Trigonal PtPd3Te8 from first principles

The starting structure is that of PdTe2 (P-3m1), with 1/4 of the Pd replaced by Pt in one ordered arrangement.

Method
Structure relaxed by r2SCAN in our DFT code. Relaxed separately: PBEsol (our DFT code) and the machine-learned potential PET-OMat-S.

Computing times, on virtual CPUs of a shared AMD EPYC server
Method | k-points | One run
r2SCAN (our DFT code) | 9×9×2 | 80 s on 1 CPU
r2SCAN (VASP) | 9×9×2 | not given
PBEsol (our DFT code) | 9×9×2 | 51 s on 1 CPU
TM (VASP) | 9×9×2 | not given
HSE06 (VASP) | 5×5×1 | not given
PET-OMat-S | n/a | under 1 s on 1 CPU
One run is the wall time to compute the 12-atom cell from scratch, at fixed geometry with those k-points, plus any analysis of its bands, orbitals and charges, which differs between methods.

The density of states is a broadened average over interpolated bands, and can be 20% or more from the value at the Fermi level itself.

Properties
Formation energy (eV/atom): r2SCAN gives −0.359, PBEsol gives −0.377, PET-OMat-S gives −0.370
Volume per atom (Å³): r2SCAN gives 25.15, PBEsol gives 23.99, PET-OMat-S gives 25.56
Bulk modulus (GPa): PBEsol gives 70, PET-OMat-S gives 54
Density of states within 0.4 eV of E_F (states/eV per atom): r2SCAN gives 0.45, PBEsol gives 0.47
Shear modulus (GPa): PBEsol gives 34, PET-OMat-S gives 26
Debye temperature from elasticity (K): PBEsol gives 226, PET-OMat-S gives 200
Highest phonon at Γ (cm⁻¹): PBEsol gives 186, PET-OMat-S gives 180

It has no band gap in r2SCAN.

Stability
At 0 K, PBEsol finds no imaginary vibration at the zone centre.

Structure
The crystal is trigonal (P-3m1). Its primitive cell in POSCAR format:
PtPd3Te8
1.0
4.0677 0 0
-2.0338 3.5227 0
0 0 21.0652
Pd Te Pt
3 8 1
Direct
0 0 0.7521
0 0 0
0 0 0.2479
0.3333 0.6667 0.8177
0.6667 0.3333 0.9347
0.3333 0.6667 0.0653
0.6667 0.3333 0.1823
0.3333 0.6667 0.312
0.6667 0.3333 0.4355
0.3333 0.6667 0.5645
0.6667 0.3333 0.688
0 0 0.5